Relaxed structures: HfCo5NiGe6

Hydrostatic pressure was applied to HfCo5NiGe6. The atoms and the lattice relaxed at each pressure.

HfCo5NiGe6 (Cmm2), spin-polarized, unstable to distortion according to a learned potential, relaxed in r2SCAN (VASP) (doubtful: the run may have ended in a false, metastable or unconverged electronic or spin state):
{"group": "Cmm2", "cell": {"a": 5.081, "b": 8.631, "c": 7.726}, "sites": [["Co", "2b", 0, 0.5, 0.2504], ["Co", "4c", 0.25, 0.25, 0.2479], ["Co", "4c", 0.25, 0.25, 0.7521], ["Ge", "2a", 0, 0, 0.3419], ["Ge", "2a", 0, 0, 0.6607], ["Ge", "4e", 0, 0.329, 0.5005], ["Ge", "4e", 0, 0.3328, 0.9987], ["Hf", "2a", 0, 0, 0.0007], ["Ni", "2b", 0, 0.5, 0.748]]}

HfCo5NiGe6 (Cmm2), at 5 GPa, spin-polarized, relaxed in r2SCAN (VASP) (doubtful: the cells may be in different spin or electronic states, so their differences needn't come from the stated change):
{"group": "Cmm2", "cell": {"a": 4.991, "b": 8.575, "c": 7.644}, "sites": [["Co", "2b", 0, 0.5, 0.2516], ["Co", "4c", 0.25, 0.25, 0.2485], ["Co", "4c", 0.25, 0.25, 0.7514], ["Ge", "2a", 0, 0, 0.3404], ["Ge", "2a", 0, 0, 0.6604], ["Ge", "4e", 0, 0.33, 0.4985], ["Ge", "4e", 0, 0.3336, 0.0009], ["Hf", "2a", 0, 0, 0.0005], ["Ni", "2b", 0, 0.5, 0.7485]]}

HfCo5NiGe6 (Cmm2), at 5 GPa, spin-polarized, relaxed in PBEsol (VASP):
{"group": "Cmm2", "cell": {"a": 4.957, "b": 8.521, "c": 7.661}, "sites": [["Co", "2b", 0, 0.5, 0.2512], ["Co", "4c", 0.25, 0.25, 0.2481], ["Co", "4c", 0.25, 0.25, 0.751], ["Ge", "2a", 0, 0, 0.3406], ["Ge", "2a", 0, 0, 0.661], ["Ge", "4e", 0, 0.3302, 0.4981], ["Ge", "4e", 0, 0.3331, 0.001], ["Hf", "2a", 0, 0, 0.0018], ["Ni", "2b", 0, 0.5, 0.7492]]}

HfCo5NiGe6 (Cmm2), at 10 GPa, spin-polarized, relaxed in r2SCAN (VASP) (doubtful: the cells may be in different spin or electronic states, so their differences needn't come from the stated change):
{"group": "Cmm2", "cell": {"a": 4.945, "b": 8.499, "c": 7.605}, "sites": [["Co", "2b", 0, 0.5, 0.2516], ["Co", "4c", 0.25, 0.25, 0.2484], ["Co", "4c", 0.25, 0.25, 0.7512], ["Ge", "2a", 0, 0, 0.3408], ["Ge", "2a", 0, 0, 0.6603], ["Ge", "4e", 0, 0.33, 0.4985], ["Ge", "4e", 0, 0.3336, 0.0008], ["Hf", "2a", 0, 0, 0.0008], ["Ni", "2b", 0, 0.5, 0.7486]]}

HfCo5NiGe6 (Cmm2), at 10 GPa, spin-polarized, relaxed in PBEsol (VASP):
{"group": "Cmm2", "cell": {"a": 4.914, "b": 8.446, "c": 7.622}, "sites": [["Co", "2b", 0, 0.5, 0.2512], ["Co", "4c", 0.25, 0.25, 0.2481], ["Co", "4c", 0.25, 0.25, 0.751], ["Ge", "2a", 0, 0, 0.3409], ["Ge", "2a", 0, 0, 0.6607], ["Ge", "4e", 0, 0.3303, 0.4981], ["Ge", "4e", 0, 0.3332, 0.001], ["Hf", "2a", 0, 0, 0.0018], ["Ni", "2b", 0, 0.5, 0.7492]]}

HfCo5NiGe6 (Cmm2), at 15 GPa, spin-polarized, relaxed in r2SCAN (VASP) (doubtful: the cells may be in different spin or electronic states, so their differences needn't come from the stated change):
{"group": "Cmm2", "cell": {"a": 4.904, "b": 8.429, "c": 7.57}, "sites": [["Co", "2b", 0, 0.5, 0.2516], ["Co", "4c", 0.25, 0.25, 0.2483], ["Co", "4c", 0.25, 0.25, 0.7512], ["Ge", "2a", 0, 0, 0.341], ["Ge", "2a", 0, 0, 0.6601], ["Ge", "4e", 0, 0.3301, 0.4985], ["Ge", "4e", 0, 0.3335, 0.0007], ["Hf", "2a", 0, 0, 0.001], ["Ni", "2b", 0, 0.5, 0.7487]]}

HfCo5NiGe6 (Cmm2), at 15 GPa, spin-polarized, relaxed in PBEsol (VASP):
{"group": "Cmm2", "cell": {"a": 4.876, "b": 8.379, "c": 7.585}, "sites": [["Co", "2b", 0, 0.5, 0.2512], ["Co", "4c", 0.25, 0.25, 0.248], ["Co", "4c", 0.25, 0.25, 0.751], ["Ge", "2a", 0, 0, 0.3411], ["Ge", "2a", 0, 0, 0.6604], ["Ge", "4e", 0, 0.3303, 0.4981], ["Ge", "4e", 0, 0.3333, 0.0009], ["Hf", "2a", 0, 0, 0.0019], ["Ni", "2b", 0, 0.5, 0.7492]]}
